Relaxed structures: LaNi2GeN

Films of LaNi2GeN with (100) faces were cut to different thicknesses. Each has the bulk's composition, and bare surfaces. Indices refer to the conventional cell of the ordered crystal (Cmcm). The in-plane lattice was held at the bulk's, and all atoms relaxed.

LaNi2GeN (Cmcm), relaxed in PBEsol:
{"group": "Cmcm", "cell": {"a": 3.658, "b": 11.209, "c": 6.95}, "sites": [["Ge", "4c", 0, 0.2689, 0.25], ["La", "4c", 0, 0.4604, 0.75], ["N", "4a", 0, 0, 0], ["Ni", "8f", 0, 0.1662, 0.5529]]}

The (100) surface of LaNi2GeN (Cmcm), 3.7 Å film, relaxed in r2SCAN:
20
Lattice="11.3497 0 0 0 6.9863 0 0 0 14.829" pbc="T T F"
La 10.71 1.747 6.234
La 0.64 5.24 6.234
Ge 2.72 1.747 6.386
Ge 8.63 5.24 6.386
Ni 7.422 0.274 6.933
Ni 7.422 3.219 6.933
Ni 3.928 3.767 6.933
Ni 3.928 6.713 6.933
N 5.675 0 7.238
N 5.675 3.493 7.238
N 0 0 7.591
N 0 3.493 7.591
Ni 1.747 0.274 7.896
Ni 1.747 3.219 7.896
Ni 9.603 3.767 7.896
Ni 9.603 6.713 7.896
Ge 8.395 1.747 8.443
Ge 2.955 5.24 8.443
La 5.035 1.747 8.595
La 6.315 5.24 8.595

The (100) surface of LaNi2GeN (Cmcm), 3.7 Å film, relaxed in PBEsol:
20
Lattice="11.209 0 0 0 6.9498 0 0 0 14.829" pbc="T T F"
La 10.577 1.737 6.306
La 0.632 5.212 6.306
Ge 2.675 1.737 6.378
Ge 8.534 5.212 6.378
Ni 7.344 0.293 6.892
Ni 7.344 3.182 6.892
Ni 3.865 3.768 6.892
Ni 3.865 6.656 6.892
N 5.604 0 7.152
N 5.604 3.475 7.152
N 0 0 7.677
N 0 3.475 7.677
Ni 1.739 0.293 7.937
Ni 1.739 3.182 7.937
Ni 9.47 3.768 7.937
Ni 9.47 6.656 7.937
La 4.972 1.737 8.523
Ge 8.28 1.737 8.451
Ge 2.929 5.212 8.451
La 6.237 5.212 8.523

The (100) surface of LaNi2GeN (Cmcm), 5.5 Å film, relaxed in r2SCAN:
30
Lattice="11.3497 0 0 0 6.9863 0 0 0 16.6579" pbc="T T F"
Ge 2.61 1.747 6.44
Ge 8.739 5.24 6.44
N 5.675 0 6.54
N 5.675 3.493 6.54
Ni 7.404 0.292 6.624
Ni 7.404 3.201 6.624
Ni 3.946 3.785 6.624
Ni 3.946 6.694 6.624
La 10.807 1.747 6.651
La 0.543 5.24 6.651
N 0 0 8.329
Ni 1.954 0.383 8.329
La 5.132 1.747 8.329
Ge 8.247 1.747 8.329
Ni 1.954 3.111 8.329
N 0 3.493 8.329
Ni 9.395 3.876 8.329
Ge 3.103 5.24 8.329
La 6.217 5.24 8.329
Ni 9.395 6.604 8.329
Ni 7.404 0.292 10.034
La 10.807 1.747 10.007
Ni 7.404 3.201 10.034
Ni 3.946 3.785 10.034
La 0.543 5.24 10.007
Ni 3.946 6.694 10.034
N 5.675 0 10.118
N 5.675 3.493 10.118
Ge 2.61 1.747 10.218
Ge 8.739 5.24 10.218

The (100) surface of LaNi2GeN (Cmcm), 5.5 Å film, relaxed in PBEsol:
30
Lattice="11.209 0 0 0 6.9498 0 0 0 16.6579" pbc="T T F"
Ge 2.588 1.737 6.448
Ge 8.621 5.212 6.448
N 5.604 0 6.543
N 5.604 3.475 6.543
Ni 7.326 0.297 6.635
Ni 7.326 3.177 6.635
Ni 3.883 3.772 6.635
Ni 3.883 6.652 6.635
La 10.679 1.737 6.66
La 0.53 5.212 6.66
N 0 0 8.329
Ni 1.919 0.379 8.329
La 5.075 1.737 8.329
Ge 8.155 1.737 8.329
Ni 1.919 3.096 8.329
N 0 3.475 8.329
Ni 9.29 3.854 8.329
Ge 3.054 5.212 8.329
La 6.134 5.212 8.329
Ni 9.29 6.571 8.329
Ni 7.326 0.297 10.023
La 10.679 1.737 9.998
Ni 7.326 3.177 10.023
Ni 3.883 3.772 10.023
La 0.53 5.212 9.998
Ni 3.883 6.652 10.023
N 5.604 0 10.115
N 5.604 3.475 10.115
Ge 2.588 1.737 10.21
Ge 8.621 5.212 10.21

The (100) surface of LaNi2GeN (Cmcm), 7.3 Å film, relaxed in r2SCAN:
40
Lattice="11.3497 0 0 0 6.9863 0 0 0 18.4869" pbc="T T F"
Ge 2.689 1.747 6.406
Ge 8.661 5.24 6.406
La 10.795 1.747 6.542
La 0.555 5.24 6.542
N 5.675 0 6.706
Ni 7.409 0.256 6.714
Ni 7.409 3.237 6.714
N 5.675 3.493 6.706
Ni 3.94 3.749 6.714
Ni 3.94 6.73 6.714
N 0 0 8.014
N 0 3.493 8.014
Ni 1.934 0.395 8.231
Ni 1.934 3.099 8.231
Ni 9.416 3.888 8.231
Ni 9.416 6.592 8.231
Ge 8.269 1.747 8.342
Ge 3.08 5.24 8.342
La 5.198 1.747 8.422
La 6.151 5.24 8.422
Ge 2.595 1.747 10.145
La 10.873 1.747 10.064
La 0.476 5.24 10.064
Ge 8.755 5.24 10.145
Ni 7.608 0.395 10.256
Ni 7.608 3.099 10.256
Ni 3.741 3.888 10.256
Ni 3.741 6.592 10.256
N 5.675 0 10.473
N 5.675 3.493 10.473
N 0 0 11.781
Ni 1.735 0.256 11.772
Ni 1.735 3.237 11.772
N 0 3.493 11.781
Ni 9.615 3.749 11.772
Ni 9.615 6.73 11.772
La 5.12 1.747 11.945
La 6.229 5.24 11.945
Ge 8.364 1.747 12.081
Ge 2.986 5.24 12.081

The (100) surface of LaNi2GeN (Cmcm), 7.3 Å film, relaxed in PBEsol:
40
Lattice="11.209 0 0 0 6.9498 0 0 0 18.4869" pbc="T T F"
Ge 2.65 1.737 6.42
Ge 8.559 5.212 6.42
La 10.657 1.737 6.572
La 0.552 5.212 6.572
N 5.604 0 6.683
Ni 7.328 0.273 6.722
Ni 7.328 3.202 6.722
N 5.604 3.475 6.683
Ni 3.881 3.748 6.722
Ni 3.881 6.677 6.722
N 0 0 8.049
N 0 3.475 8.049
Ni 1.897 0.387 8.244
Ni 1.897 3.088 8.244
Ni 9.312 3.862 8.244
Ni 9.312 6.563 8.244
La 5.131 1.737 8.415
Ge 8.169 1.737 8.363
Ge 3.04 5.212 8.363
La 6.078 5.212 8.415
Ge 2.565 1.737 10.124
La 10.736 1.737 10.072
La 0.473 5.212 10.072
Ge 8.644 5.212 10.124
Ni 7.502 0.387 10.243
Ni 7.502 3.088 10.243
Ni 3.707 3.862 10.243
Ni 3.707 6.563 10.243
N 5.604 0 10.438
N 5.604 3.475 10.438
N 0 0 11.804
Ni 1.724 0.273 11.765
Ni 1.724 3.202 11.765
N 0 3.475 11.804
Ni 9.485 3.748 11.765
Ni 9.485 6.677 11.765
La 5.052 1.737 11.915
La 6.157 5.212 11.915
Ge 8.255 1.737 12.067
Ge 2.954 5.212 12.067
